Crystal record: ZnHgF3 (R-3c)

ZnHgF3 was built from CaHgH3 (R3c; itself made from LiMgH3 by substitution) by replacing H by F, then replacing Ca by Pb, then replacing Pb by Zn.

PBEsol: plane-wave DFT, gave the structure
SevenNet-l3i5: machine-learned potential, relaxed for itself

Computing times, on virtual CPUs of a shared Intel Xeon (Granite Rapids) server
Method | k-points | One run
PBEsol | 6×6×6 | 25 s on 1 CPU
r2SCAN | 6×6×6 | 3.2 min on 1 CPU
SevenNet-l3i5 | n/a | under 1 s on 1 CPU
One run is the wall time to compute the 10-atom cell from scratch, at fixed geometry with those k-points, plus any analysis of its bands, orbitals and charges, which differs between methods.

A machine-learned potential finds that this structure, once disturbed, distorts and gains at least 39 meV per atom. The density of states is a broadened average over interpolated bands, and can be 20% or more from the value at the Fermi level itself.

Method | Formation energy (eV/atom) | Volume per atom (Å³) | Density of states at E_F (states/eV per atom) | Highest phonon at Γ (cm⁻¹)
PBEsol | −1.640 | 13.24 | 0.47 | 476
SevenNet-l3i5 | −1.754 | 13.87 | n/a | 455

It has no band gap in PBEsol, and the states at the Fermi level are mainly Hg s and F p.

At 0 K, PBEsol finds it unstable, with imaginary vibration at the zone centre (down to 26i cm⁻¹).

The crystal is trigonal (R-3c). Its primitive cell in POSCAR format:
ZnHgF3
1.0
2.8685 1.6561 4.6434
-2.8685 1.6561 4.6434
0 -3.3123 4.6434
F Zn Hg
6 2 2
Direct
0.7045 0.254 0.8035
0.8035 0.7045 0.254
0.254 0.8035 0.7045
0.3035 0.754 0.2045
0.754 0.2045 0.3035
0.2045 0.3035 0.754
0.004 0.004 0.004
0.504 0.504 0.504
0.7541 0.7541 0.7541
0.2541 0.2541 0.2541